Ag2HfWO6 (R-3)

This crystal was modelled from Na2TiTeO6 (R-3) by replacing Ti by Hf, then replacing Te by W, then replacing Na by Ag.

The geometry is from r2SCAN (our DFT code, 500 eV cutoff) under symmetry constraints. Values from the hybrid HSE06 (our DFT code) and PBEsol (our DFT code) follow a separate relaxation.

Computing times, on virtual CPUs of a shared AMD EPYC server
Method | k-points | One run
r2SCAN (our DFT code) | 5×5×5 | 42 s on 1 CPU
PBEsol (our DFT code) | 5×5×5 | 25 s on 1 CPU
r2SCAN+D3(BJ) (our DFT code) | 5×5×5 | 18 s on 1 CPU
HSE06 (our DFT code) | 3×3×3 | 50 s on 1 CPU
TPSSh (VASP) | 3×3×3 | not given
One run is the wall time to compute the 10-atom cell from scratch, at fixed geometry with those k-points, plus any analysis of its bands, orbitals and charges, which differs between methods. Semilocal runs correct the energies, forces and stresses of HSE06 (our DFT code) and TPSSh (VASP) for a coarse k-mesh, and a single run's time leaves them out.

Spin-orbit coupling is left out of the properties listed below, though the crystal holds W. A static permittivity above about 25 can be sensitive to the pseudopotential for Hf. Programs then differ by 10 to 40%, and two that agree can share an error. The HSE06 k-mesh is coarse, which can put its gap about 0.05 eV off.

data_Ag2HfWO6
_symmetry_space_group_name_H-M 'R-3'
_symmetry_Int_Tables_number 148
_cell_length_a 5.535
_cell_length_b 5.535
_cell_length_c 13.848
_cell_angle_alpha 90
_cell_angle_beta 90
_cell_angle_gamma 120
loop_
_atom_site_label
_atom_site_fract_x
_atom_site_fract_y
_atom_site_fract_z
O1 0.2386 0.3476 0.0866
Ag1 0 0 0.2515
Hf1 0 0 0
W1 0 0 0.5

Hf has 6 O at 2.08 Å; Ag has 3 O at 2.41 Å; W has 6 O at 1.92 Å.

At 0 K, r2SCAN finds no imaginary vibration at the zone centre.

Property | r2SCAN | HSE06 | PBEsol
Band gap (eV) | 1.95 | 3.10 | 1.46
Formation energy (eV/atom) | −2.092 | −1.925 | −1.901
Volume per atom (Å³) | 12.25 | 12.30 | 12.08
Mean static permittivity | 119.4 | n/a | 114.1
Bulk modulus (GPa) | n/a | 174 | 187
Harmonic-mean electron mass (m_e) | 0.525 | 0.506 | 0.489

In r2SCAN the gap is indirect; the valence edge is mainly Ag d and O p; the conduction edge is mainly W d and Hf d. In VASP, PBEsol gives a mean static permittivity of 81.4 (while in our DFT code it gives 114.1).